Computed properties of Ag2B (P-3m1)

Ag2B was derived from Mg2B (P-3m1) by replacing Mg by Ag.

How was it computed?
We optimised the atoms and lattice with plane-wave r2SCAN in our DFT code, keeping the symmetry. For comparison we relaxed it with the hybrid HSE06 (our DFT code).

Computing times, on virtual CPUs of a shared AMD EPYC server
Method | k-points | One run
r2SCAN (our DFT code) | 15×15×4 | 35 s on 1 CPU
r2SCAN+SOC (our DFT code) | 15×15×4 | 84 s on 1 CPU
SCAN+rVV10 (VASP) | 15×15×4 | not given
HSE06 (our DFT code) | 12×12×3 | 37 s on 4 CPUs
One run is the wall time to compute the 6-atom cell from scratch, at fixed geometry with those k-points, plus any analysis of its bands, orbitals and charges, which differs between methods.

The plasma energy is the unscreened one, from the bands' slopes on the Fermi surface, which was sampled on a fine grid of its own, and not on the k-mesh. It is not the plasmon's energy, which is shifted by transitions between bands. Among metals that have been measured, Drude fits to optical data mostly come within 10% of such values for simple and noble metals. They are up to about 40% lower for transition metals and their compounds, and lower still for strongly correlated ones. The mean over directions is a root mean square. The product ρλ of resistivity and mean free path follows from the Fermi surface alone, which was sampled on a fine grid of its own, and not on the k-mesh. It assumes one mean free path λ for all electrons, and gives neither ρ nor λ by itself. The smaller it is, the less resistivity a thin film's or wire's surfaces add. As a guide to real films it is rough: among metals that have been measured, fits to resistivity against thickness match it for some, and are larger for most, at times tenfold. The mean over directions is a harmonic one, and can be far from the value in any one direction: here the values in the basal plane and along c differ by a factor of up to 2.2. HSE06 tends to make a metal's bands too wide and its moments too large, so a GGA is often nearer to measurement.

Where are the atoms?
data_Ag2B
_symmetry_space_group_name_H-M 'P-3m1'
_symmetry_Int_Tables_number 164
_cell_length_a 2.965
_cell_length_b 2.965
_cell_length_c 11.091
_cell_angle_alpha 90
_cell_angle_beta 90
_cell_angle_gamma 120
loop_
_atom_site_label
_atom_site_fract_x
_atom_site_fract_y
_atom_site_fract_z
B1 0.6667 0.3333 0.0001
Ag1 0 0 0.1853
Ag2 0.3333 0.6667 0.3947

What does the calculation predict?
Formation energy (eV/atom): r2SCAN gives 0.254, HSE06 gives 0.287
Volume per atom (Å³): r2SCAN gives 14.07, HSE06 gives 14.28
Drude plasma energy (mean over directions), in eV: r2SCAN gives 7.65
Resistivity times mean free path, ρλ (mean over directions), in 10⁻¹⁶ Ω m²: r2SCAN gives 9.7

It has no band gap in r2SCAN. It has none in HSE06 either. Local-orbital PBEsol in the program CP2K has no result, as its relaxation didn't settle in 14 steps.

What is known of its stability?
At 0 K, PBEsol in our DFT code finds an imaginary vibration in a supercell of 300 atoms, which may only come from too few k-points. In r2SCAN it is unstable against its elements.